Relaxed structures: LiH

In LiH, every Li atom was replaced by Na, K or Cu. Each began in the structure of LiH, and the atoms and the lattice relaxed within its symmetry.

NaH (Fm-3m), relaxed in AM05 (SIESTA):
{"group": "Fm-3m", "cell": {"a": 4.845}, "sites": [["H", "4b", 0, 0, 0.5], ["Na", "4a", 0, 0, 0]]}

CuH (Fm-3m), unstable to distortion according to a learned potential, relaxed in PBEsol (VASP):
{"group": "Fm-3m", "cell": {"a": 3.828}, "sites": [["Cu", "4a", 0, 0, 0], ["H", "4b", 0, 0, 0.5]]}

CuH (Fm-3m), unstable to distortion according to a learned potential, relaxed in LDA (ABINIT):
{"group": "Fm-3m", "cell": {"a": 3.782}, "sites": [["Cu", "4a", 0, 0, 0], ["H", "4b", 0, 0, 0.5]]}

CuH (Fm-3m), unstable to distortion according to a learned potential, relaxed in r2SCAN (GPAW):
{"group": "Fm-3m", "cell": {"a": 3.861}, "sites": [["Cu", "4a", 0, 0, 0], ["H", "4b", 0, 0, 0.5]]}

CuH (Fm-3m), unstable to distortion according to a learned potential, relaxed in AM05 (SIESTA):
{"group": "Fm-3m", "cell": {"a": 3.818}, "sites": [["Cu", "4a", 0, 0, 0], ["H", "4b", 0, 0, 0.5]]}
